Relaxed structures: Zr2N2ClBr

In a sheet of Zr2N2ClBr, every Zr atom was replaced by Ti, Sn or Hf. Each began in the structure of Zr2N2ClBr, and the atoms and the in-plane lattice relaxed within its symmetry.

A sheet of Zr2N2ClBr, relaxed in PBE (GPAW):
6
Lattice="1.8195 3.1515 0 -3.639 0 0 0 0 19.3845" pbc="T T F"
Br 0 2.101 6.488
Zr 0 0 8.485
N -1.82 1.05 8.922
N 0 0 10.645
Zr -1.82 1.05 11.085
Cl 0 2.101 12.889

A sheet of Ti2N2ClBr, relaxed in PBE (GPAW):
6
Lattice="1.7152 2.9708 0 -3.4304 0 0 0 0 19.1801" pbc="T T F"
Br 0 1.981 6.542
Ti 0 0 8.478
N -1.715 0.99 8.86
N 0 0 10.499
Ti -1.715 0.99 10.89
Cl 0 1.981 12.64

A sheet of Sn2N2ClBr, unstable to distortion according to a learned potential, relaxed in PBE (GPAW):
6
Lattice="1.7974 3.1132 0 -3.5948 0 0 0 0 19.3503" pbc="T T F"
Br 0 2.075 6.228
Sn 0 0 8.319
N -1.797 1.038 8.847
N 0 0 10.694
Sn -1.797 1.038 11.215
Cl 0 2.075 13.125

A sheet of Ti2N2ClBr, held on the lattice of Zr2N2ClBr, relaxed in PBE (GPAW):
6
Lattice="1.82 3.1523 0 -3.64 0 0 0 0 19.3845" pbc="T T F"
Br 0 2.102 6.798
Ti 0 0 8.66
N -1.82 1.051 9
N 0 0 10.568
Ti -1.82 1.051 10.913
Cl 0 2.102 12.576
